Na4KI5 (R-3m)

This crystal was modelled from Na4AgI5 (R-3m) by replacing Ag by K.

HSE06: hybrid DFT (VASP), gave the structure
G0W0@r2SCAN: many-body GW (VASP), at the HSE06 geometry
r2SCAN: meta-GGA DFT (VASP), relaxed for itself

Computing times, on virtual CPUs of a shared Intel Xeon server
Method | k-points | One run
HSE06 (VASP) | 3×3×3 | 6 min on 8 CPUs
r2SCAN (VASP) | 7×7×7 | 3.9 min on 12 CPUs
TASK (VASP) | 7×7×7 | 17 min on 6 CPUs
mBJ (VASP) | 7×7×7 | 8.3 min on 2 CPUs
G0W0@r2SCAN (VASP) | 3×3×3 | 23 min on 16 CPUs
One run is the wall time to compute the 10-atom cell from scratch, at fixed geometry with those k-points, plus any analysis of its bands, orbitals and charges, which differs between methods. Semilocal runs correct the energies, forces and stresses of HSE06 (VASP) for a coarse k-mesh, and a single run's time leaves them out.

The G0W0@r2SCAN gap is rough, as its basis and k-mesh aren't fully converged. Spin-orbit coupling is left out of the properties listed below, though the crystal holds I. The formation energy's elemental references include the I2 molecule. The HSE06 k-mesh is coarse, which can put its gap about 0.1 eV off.

The crystal is trigonal (R-3m). Its primitive cell in JSON:
{"lattice_angstrom": [[-2.334, 4.0426, 0.0], [2.334, 4.0426, 0.0], [-2.334, -1.3475, -19.2074]], "species": ["Na", "Na", "Na", "Na", "K", "I", "I", "I", "I", "I"], "fractional": [[0.1987, 0.6026, 0.4039], [0.8013, 0.3974, 0.5961], [0.4038, 0.1923, 0.7885], [0.5962, 0.8077, 0.2115], [0.0, 0.0, 0.0], [0.5, 0.0, 0.5], [0.1026, 0.7948, 0.6923], [0.8974, 0.2052, 0.3077], [0.2946, 0.4108, 0.1162], [0.7054, 0.5892, 0.8838]]}

Property | HSE06 | G0W0@r2SCAN | r2SCAN
Band gap (eV) | 4.62 | 5.92 | 4.42
Formation energy (eV/atom) | −1.501 | n/a | −1.642
Volume per atom (Å³) | 36.25 | n/a | 35.60
Harmonic-mean electron mass (m_e) | n/a | n/a | 0.296

In HSE06 the gap is direct; the valence edge is mainly I p; the conduction edge is mainly I s and Na s.

At 0 K, the machine-learned potential SevenNet-0 finds no imaginary vibration in a supercell of 40 atoms.